Relaxed structures: CaLaN4

In CaLaN4, one Ca atom in 4 was replaced by Na, Cd or Hf. All runs used one cell of 24 atoms, in which the atoms and the lattice relaxed.

CaLaN4 (C2), relaxed in r2SCAN+D3(BJ):
{"group": "C2", "cell": {"a": 6.469, "b": 4.034, "c": 6.487, "beta": 103.83}, "sites": [["Ca", "2a", 0, 0.9938, 0], ["La", "2b", 0, 0.4057, 0.5], ["N", "4c", 0.1985, 0.8376, 0.706], ["N", "4c", 0.1997, 0.5742, 0.1902]]}

Na substituting for Ca in CaLaN4 (C2), 1 in 4, relaxed in r2SCAN:
24
Lattice="6.4986 4.0742 -0.0053 -6.4986 4.0742 0.0053 -1.5395 4.0742 6.3472" pbc="T T T"
Ca -0.003 4.008 0.005
Na -3.249 6.059 0.003
Ca 3.249 6.064 -0.003
N 0.994 2.296 1.218
N -2.245 4.363 1.239
N 4.298 4.41 1.226
N 1.017 6.41 1.218
N -1.736 3.431 1.885
N -5.006 5.441 1.877
N 1.51 5.448 1.867
N -1.705 7.537 1.879
La -4.003 7.767 3.143
La -0.77 5.773 3.174
La 2.463 7.767 3.204
La -0.77 9.818 3.174
N -3.05 5.448 4.48
N -6.302 7.505 4.467
N 0.165 7.537 4.468
N -3.032 9.515 4.476
N -2.556 6.41 5.13
N -5.793 8.437 5.114
N 0.661 8.484 5.116
N -2.533 10.445 5.129
Ca -1.537 12.157 6.342

Na substituting for Ca in CaLaN4 (C2), 1 in 4, relaxed in PBEsol:
24
Lattice="6.4315 4.0394 -0.0184 -6.4315 4.0394 0.0184 -1.5365 4.0394 6.2908" pbc="T T T"
Ca -0.007 3.981 0.008
Na -3.216 6.034 0.009
Ca 3.216 6.022 -0.009
N 0.971 2.283 1.209
N -2.234 4.336 1.237
N 4.245 4.375 1.204
N 0.999 6.362 1.207
N 1.495 5.397 1.849
N -1.725 3.393 1.871
N -4.958 5.387 1.874
N -1.686 7.468 1.867
La -0.768 5.711 3.145
La -3.968 7.688 3.123
La -0.768 9.724 3.145
La 2.431 7.688 3.168
N -3.032 5.397 4.442
N -6.243 7.432 4.438
N 0.149 7.468 4.424
N -3.01 9.426 4.435
N -2.536 6.362 5.084
N -5.733 8.376 5.072
N 0.65 8.414 5.068
N -2.508 10.361 5.082
Ca -1.529 12.06 6.283

Cd substituting for Ca in CaLaN4 (C2), 1 in 4, relaxed in r2SCAN:
24
Lattice="6.5254 4.0313 -0.0391 -6.5254 4.0313 0.0391 -1.5781 4.0313 6.4179" pbc="T T T"
Ca -3.263 2.026 0.02
Cd 3.263 2.093 -0.02
Ca -0.018 7.991 0.036
N 1.174 2.151 1.129
N 0.98 6.279 1.2
N 4.381 4.45 1.266
N -2.666 4.336 1.39
N 1.489 5.332 1.847
N -1.826 3.526 1.879
N -5.184 5.246 2.007
N -1.625 7.549 1.963
La -3.987 7.582 3.112
La -0.789 5.711 3.209
La -0.789 9.851 3.209
La 2.409 7.582 3.306
N -2.92 9.277 4.45
N 0.046 7.549 4.455
N -3.067 5.332 4.571
N -6.278 7.557 4.578
N -5.438 8.367 5.067
N 0.567 8.481 5.113
N -2.558 6.279 5.218
N -2.752 10.214 5.289
Ca -1.56 7.991 6.382

Cd substituting for Ca in CaLaN4 (C2), 1 in 4, relaxed in PBEsol:
24
Lattice="6.4734 3.9776 -0.0485 -6.4734 3.9776 0.0485 -1.575 3.9776 6.3821" pbc="T T T"
Ca -3.237 2.014 0.024
Cd 3.237 2.092 -0.024
Ca -0.039 7.873 0.031
N 1.141 2.098 1.128
N 0.96 6.19 1.192
N 4.348 4.415 1.262
N -2.703 4.315 1.421
N 1.475 5.241 1.83
N -1.84 3.502 1.867
N -5.155 5.147 2.016
N -1.595 7.463 1.965
La -3.947 7.449 3.079
La -0.788 5.625 3.191
La -0.788 9.738 3.191
La 2.372 7.449 3.303
N 0.02 7.463 4.417
N -2.893 9.124 4.415
N -3.05 5.241 4.552
N -6.209 7.48 4.563
N -5.346 8.293 5.01
N 0.55 8.392 5.072
N -2.535 6.19 5.19
N -2.716 10.053 5.254
Ca -1.536 7.873 6.351

Hf substituting for Ca in CaLaN4 (C2), 1 in 4, relaxed in r2SCAN:
24
Lattice="6.444 4.2038 0.0579 -6.444 4.2038 -0.0579 -1.4633 4.2038 6.1236" pbc="T T T"
Ca 0 4.096 0.012
Hf -3.222 5.762 -0.029
Ca 3.222 6.235 0.029
N 1.418 2.526 1.045
N -2.153 4.538 1.118
N 1.044 6.603 1.195
N 4.344 4.608 1.304
N -4.856 5.629 1.675
N -1.693 3.507 1.794
N 1.543 5.644 1.847
N -1.67 7.798 1.828
La -3.959 8.031 3.049
La -0.732 5.909 3.062
La 2.496 8.031 3.074
La -0.732 10.202 3.062
N -3.006 5.644 4.277
N -6.214 7.711 4.272
N 0.207 7.798 4.296
N -3.052 9.833 4.391
N -2.507 6.603 4.928
N -5.755 8.742 4.948
N 0.637 8.811 4.878
N 3.563 6.73 5.137
Ca -1.463 12.503 6.112

Hf substituting for Ca in CaLaN4 (C2), 1 in 4, relaxed in PBEsol:
24
Lattice="6.3716 4.1486 0.021 -6.3716 4.1486 -0.021 -1.4814 4.1486 6.0734" pbc="T T T"
Hf -3.186 5.754 -0.011
Ca 3.186 6.167 0.011
Ca -0.005 8.223 0.003
N 1.336 2.479 1.037
N -2.145 4.497 1.127
N 1.022 6.532 1.176
N 4.263 4.545 1.258
N -4.82 5.541 1.701
N -1.686 3.467 1.777
N 1.511 5.558 1.812
N -1.684 7.659 1.801
La -0.741 5.82 3.037
La -3.928 7.91 3.036
La 2.447 7.91 3.038
La -0.741 10.045 3.037
N -2.992 5.558 4.261
N -6.167 7.616 4.275
N 0.203 7.659 4.272
N -3.033 9.69 4.351
N 0.627 8.694 4.837
N -2.503 6.532 4.897
N -5.708 8.645 4.926
N 3.554 6.627 5.057
Ca -1.477 8.223 6.07

Hf substituting for Ca in CaLaN4 (C2), 1 in 4, relaxed in r2SCAN+D3(BJ):
24
Lattice="6.4052 4.1681 0.0273 -6.4052 4.1681 -0.0273 -1.4834 4.1681 6.1073" pbc="T T T"
Ca 0.001 4.097 0.007
Hf -3.203 5.759 -0.014
Ca 3.203 6.21 0.014
N 1.372 2.498 1.034
N -2.152 4.516 1.126
N 1.025 6.552 1.176
N 4.293 4.562 1.262
N -4.849 5.569 1.694
N -1.699 3.475 1.784
N 1.517 5.586 1.819
N -1.687 7.708 1.808
La -0.742 5.842 3.054
La -3.949 7.947 3.053
La 2.466 7.947 3.054
La -0.742 10.1 3.054
N -3.001 5.586 4.288
N -6.189 7.643 4.296
N 0.204 7.708 4.299
N -3.04 9.737 4.386
N -2.508 6.552 4.931
N 0.629 8.73 4.872
N -5.736 8.684 4.955
N 3.55 6.666 5.101
Ca -1.484 12.434 6.1
